Orthorhombic Mn2Co3O8 from first principles

The starting structure is that of Mn3V2O8 (Cmce), with Mn replaced by Co, and V replaced by Mn.

VASP relaxed the atoms and the lattice in PBE+U, with PBE PAW potentials (O, Mn_pv, Co), a 520 eV cutoff, Gaussian smearing of 0.05 eV, U = 3.9 eV on Mn d, U = 3.32 eV on Co d and 5×5×3 k-points along the computed cell's own vectors. r2SCAN was run once at that geometry, with no U, from the same starting spins. The spins are collinear and spin–orbit coupling is left out, so no moment has an orbital part. An atom's moment is the part within a sphere round it, so the atoms' moments needn't add up to the cell's. In a test, such moments on V to Ni lay typically 0.2 to 0.4 μB from measured ordered moments. In a test, a search of spin orders like the one below ended with antiparallel spins for three in four known antiferromagnets, and with parallel ones for seven in eight ferromagnets.

Computing times, on virtual CPUs of a shared Intel Xeon server
Method | k-points | Work | Runs | Total CPU time
PBE+U (VASP) | 5×5×3 | 1 cell of 26 atoms, relaxed | 26 | 46 h
r2SCAN (VASP) | 5×5×3 | 1 cell of 26 atoms, fixed geometry | 1 | 70 min
A total includes any relaxation, mostly from another method's geometry, and further runs for band edges, spin states, other properties or references, whose cells and meshes can differ.

A machine-learned potential finds that the relaxed structure, once disturbed, distorts and gains about 72 meV per atom or more. In a metal, r2SCAN tends to overstate moments. The PBE+U formation energy is against the pure elements, each relaxed by the same method but with no U on Mn or Co. It includes the fitted corrections of Wang et al. (2021) that the Materials Project uses: −0.687 eV for each O, −1.668 eV for each Mn and −1.638 eV for each Co. In a test on known compounds, such values lay typically 0.05 eV per atom from measured enthalpies, and over 0.18 in one case of ten. It doesn't show whether the crystal is stable against other compounds.

The crystal is orthorhombic, Cmce (No. 64), with a = 5.701 Å, b = 11.332 Å, c = 8.333 Å. These and the sites are of the conventional cell, and the computed one has 26 atoms.

Element | Site | Position | Spin moment in PBE+U (μB) | Spin moment in r2SCAN (μB)
O | 16g | 0.2285, 0.1126, 0.0273 | −0.20 | −0.16
O | 8f | 0, 0.4995, 0.2662 | −0.03 | −0.01
O | 8f | 0, 0.2240, 0.2662 | −0.13 | −0.07
Mn | 8f | 0, 0.3512, 0.1080 | 4.28 | 4.04
Co | 8e | 1/4, 0.1157, 1/4 | −0.12 | −0.18
Co | 4a | 0, 0, 0 | −0.43 | −0.26

Property | Method and value
Net spin moment of the 26-atom cell | PBE+U gives 14.00 μB, r2SCAN gives 14.00 μB
Formation energy | PBE+U gives −1.429 eV/atom
Volume | PBE+U gives 10.35 Å³ per atom

In PBE+U the state given has antiparallel spins that don't cancel, and no gap or one of under 0.1 eV. Its spins started with sizes of 5 μB on Mn and 0.6 μB on Co. The crystal was first relaxed from a start with parallel spins, and two other patterns of signs were then tried at that geometry. The lower lay 132 meV per atom of Co or Mn below the first state, so it was relaxed in its turn and is the one given. The first had parallel spins, with a net moment of 19.89 μB for this cell. An order that wasn't tried may lie lower. The same was done from high starting moments on Co, which ended 8 meV per atom higher, with up to 1.4 μB on Co. The relaxation kept the symmetry of the atoms and their starting spins. Any distortions of under 0.02 Å were then averaged out.